Relaxed structures: In2Ga3N5

In In2Ga3N5, every N atom was replaced by P or As. Each began in the structure of In2Ga3N5, and the atoms and the lattice relaxed within its symmetry.

In2Ga3N5 (C2), relaxed in vdW-DF (SIESTA):
{"group": "C2", "cell": {"a": 10.729, "b": 4.834, "c": 7.596, "beta": 134.57}, "sites": [["Ga", "2a", 0, 0.1971, 0], ["Ga", "4c", 0.1053, 0.7003, 0.8075], ["In", "4c", 0.2012, 0.1996, 0.6057], ["N", "2b", 0, 0.4922, 0.5], ["N", "4c", 0.0797, 0.95, 0.2753], ["N", "4c", 0.1913, 0.4304, 0.0785]]}

In2Ga3P5 (C2), relaxed in vdW-DF (SIESTA):
{"group": "C2", "cell": {"a": 12.928, "b": 5.801, "c": 9.145, "beta": 134.77}, "sites": [["Ga", "2a", 0, 0.1977, 0], ["Ga", "4c", 0.1042, 0.7001, 0.8068], ["In", "4c", 0.2003, 0.2003, 0.6038], ["P", "2b", 0, 0.4812, 0.5], ["P", "4c", 0.0857, 0.9498, 0.2824], ["P", "4c", 0.1941, 0.4353, 0.0853]]}

In2Ga3As5 (C2), relaxed in PBEsol (VASP):
{"group": "C2", "cell": {"a": 13.0, "b": 5.835, "c": 9.197, "beta": 134.77}, "sites": [["As", "2b", 0, 0.4823, 0.5], ["As", "4c", 0.0859, 0.9497, 0.2826], ["As", "4c", 0.1941, 0.4349, 0.0852], ["Ga", "2a", 0, 0.198, 0], ["Ga", "4c", 0.1043, 0.7002, 0.8074], ["In", "4c", 0.1998, 0.2001, 0.6038]]}

In2Ga3As5 (C2), relaxed in vdW-DF (SIESTA):
{"group": "C2", "cell": {"a": 13.539, "b": 6.069, "c": 9.575, "beta": 134.81}, "sites": [["As", "2b", 0, 0.4794, 0.5], ["As", "4c", 0.087, 0.9498, 0.284], ["As", "4c", 0.1947, 0.4361, 0.0865], ["Ga", "2a", 0, 0.1976, 0], ["Ga", "4c", 0.1038, 0.7001, 0.8066], ["In", "4c", 0.2001, 0.2005, 0.6037]]}
